Relaxed structures: Ni4AuIn

One point defect at a time was put into Ni4AuIn: Ni vacancy; In vacancy; Ni-on-In antisite. The perfect cell has 24 atoms. Its lattice was held, and the atoms relaxed.

Ni4AuIn (F-43m), not the ground state, relaxed in r2SCAN+rVV10 (doubtful):
{"group": "F-43m", "cell": {"a": 6.753}, "sites": [["Au", "4a", 0, 0, 0], ["In", "4d", 0.25, 0.25, 0.75], ["Ni", "16e", 0.1252, 0.1252, 0.3748]]}

A neutral Ni vacancy in Ni4AuIn (F-43m), 24-atom cell, spin-polarized, relaxed in r2SCAN (doubtful):
{"group": "R3m", "cell": {"a": 9.59, "c": 11.745}, "sites": [["Au", "3a", 0, 0, 0.9988], ["Au", "9b", 0.1683, 0.3366, 0.333], ["In", "3a", 0, 0, 0.2501], ["In", "9b", 0.002, 0.501, 0.2503], ["Ni", "9b", 0.0824, 0.1648, 0.7896], ["Ni", "9b", 0.1652, 0.0826, 0.4618], ["Ni", "9b", 0.1677, 0.3355, 0.9585], ["Ni", "18c", 0.0005, 0.2509, 0.1244]]}

A neutral Ni vacancy in Ni4AuIn (F-43m), 24-atom cell, spin-polarized, relaxed in PBEsol (doubtful):
{"group": "R3m", "cell": {"a": 9.554, "c": 11.701}, "sites": [["Au", "3a", 0, 0, 0.9975], ["Au", "9b", 0.167, 0.334, 0.3335], ["In", "3a", 0, 0, 0.251], ["In", "9b", 0.0021, 0.5011, 0.2504], ["Ni", "9b", 0.0825, 0.165, 0.7872], ["Ni", "9b", 0.1656, 0.0828, 0.4636], ["Ni", "9b", 0.1673, 0.3347, 0.9583], ["Ni", "18c", 0.0003, 0.2503, 0.1245]]}

A neutral Ni vacancy in Ni4AuIn (F-43m), 24-atom cell, spin-polarized, relaxed in r2SCAN+rVV10 (doubtful):
{"group": "R3m", "cell": {"a": 9.55, "c": 11.697}, "sites": [["Au", "3a", 0, 0, 0.9986], ["Au", "9b", 0.1681, 0.3362, 0.3331], ["In", "3a", 0, 0, 0.2502], ["In", "9b", 0.0018, 0.5009, 0.2502], ["Ni", "9b", 0.0823, 0.1647, 0.7889], ["Ni", "9b", 0.1652, 0.0826, 0.4623], ["Ni", "9b", 0.1677, 0.3354, 0.9585], ["Ni", "18c", 0.0005, 0.2508, 0.1245]]}

A neutral In vacancy in Ni4AuIn (F-43m), 24-atom cell, not the ground state, relaxed in r2SCAN (doubtful):
{"group": "P-43m", "cell": {"a": 6.781}, "sites": [["Au", "4e", 0.2278, 0.2278, 0.2278], ["In", "3c", 0, 0.5, 0.5], ["Ni", "4e", 0.376, 0.376, 0.624], ["Ni", "12i", 0.1268, 0.1268, 0.6221]]}

A neutral In vacancy in Ni4AuIn (F-43m), 24-atom cell, not the ground state, relaxed in PBEsol (doubtful):
{"group": "P-43m", "cell": {"a": 6.756}, "sites": [["Au", "4e", 0.2317, 0.2317, 0.2317], ["In", "3c", 0, 0.5, 0.5], ["Ni", "4e", 0.3757, 0.3757, 0.6243], ["Ni", "12i", 0.1261, 0.1261, 0.6232]]}

A neutral In vacancy in Ni4AuIn (F-43m), 24-atom cell, not the ground state, relaxed in r2SCAN+rVV10 (doubtful):
{"group": "P-43m", "cell": {"a": 6.753}, "sites": [["Au", "4e", 0.23, 0.23, 0.23], ["In", "3c", 0, 0.5, 0.5], ["Ni", "4e", 0.3758, 0.3758, 0.6242], ["Ni", "12i", 0.1264, 0.1264, 0.6228]]}

A neutral Ni-on-In antisite in Ni4AuIn (F-43m), 24-atom cell, not the ground state, relaxed in r2SCAN (doubtful):
{"group": "P-43m", "cell": {"a": 6.781}, "sites": [["Au", "4e", 0.2396, 0.2396, 0.2396], ["In", "3c", 0, 0.5, 0.5], ["Ni", "1a", 0, 0, 0], ["Ni", "4e", 0.3751, 0.3751, 0.6249], ["Ni", "12i", 0.1241, 0.1241, 0.6269]]}

A neutral Ni-on-In antisite in Ni4AuIn (F-43m), 24-atom cell, not the ground state, relaxed in PBEsol (doubtful):
{"group": "P-43m", "cell": {"a": 6.756}, "sites": [["Au", "4e", 0.24, 0.24, 0.24], ["In", "3c", 0, 0.5, 0.5], ["Ni", "1a", 0, 0, 0], ["Ni", "4e", 0.375, 0.375, 0.625], ["Ni", "12i", 0.124, 0.124, 0.6271]]}

A neutral Ni-on-In antisite in Ni4AuIn (F-43m), 24-atom cell, not the ground state, relaxed in r2SCAN+rVV10 (doubtful):
{"group": "P-43m", "cell": {"a": 6.753}, "sites": [["Au", "4e", 0.2403, 0.2403, 0.2403], ["In", "3c", 0, 0.5, 0.5], ["Ni", "1a", 0, 0, 0], ["Ni", "4e", 0.3751, 0.3751, 0.6249], ["Ni", "12i", 0.1241, 0.1241, 0.627]]}
